Relaxed structures: La2Zn17

In La2Zn17, every Zn atom was replaced by Mg or Ag. Each began in the structure of La2Zn17, and the atoms and the lattice relaxed within its symmetry.

La2Mg17 (R-3m), relaxed in PBEsol:
{"group": "R-3m", "cell": {"a": 10.26, "c": 15.205}, "sites": [["La", "6c", 0, 0, 0.3309], ["Mg", "6c", 0, 0, 0.0989], ["Mg", "9d", 0, 0.5, 0.5], ["Mg", "18f", 0, 0.3005, 0], ["Mg", "18h", 0.0067, 0.5034, 0.152]]}

La2Ag17 (R-3m), relaxed in PBEsol:
{"group": "R-3m", "cell": {"a": 9.471, "c": 14.001}, "sites": [["Ag", "6c", 0, 0, 0.0992], ["Ag", "9d", 0, 0.5, 0.5], ["Ag", "18f", 0, 0.2994, 0], ["Ag", "18h", 0.0028, 0.5014, 0.1519], ["La", "6c", 0, 0, 0.3432]]}

La2Ag17 (R-3m), held on the lattice of La2Zn17, relaxed in r2SCAN:
{"group": "R-3m", "cell": {"a": 9.024, "c": 13.157}, "sites": [["Ag", "6c", 0, 0, 0.1001], ["Ag", "9d", 0, 0.5, 0.5], ["Ag", "18f", 0, 0.2994, 0], ["Ag", "18h", 0.0046, 0.5023, 0.1499], ["La", "6c", 0, 0, 0.3443]]}

La2Ag17 (R-3m), held on the lattice of La2Zn17, relaxed in PBEsol:
{"group": "R-3m", "cell": {"a": 8.955, "c": 13.063}, "sites": [["Ag", "6c", 0, 0, 0.1001], ["Ag", "9d", 0, 0.5, 0.5], ["Ag", "18f", 0, 0.3001, 0], ["Ag", "18h", 0.0047, 0.5024, 0.1503], ["La", "6c", 0, 0, 0.3434]]}
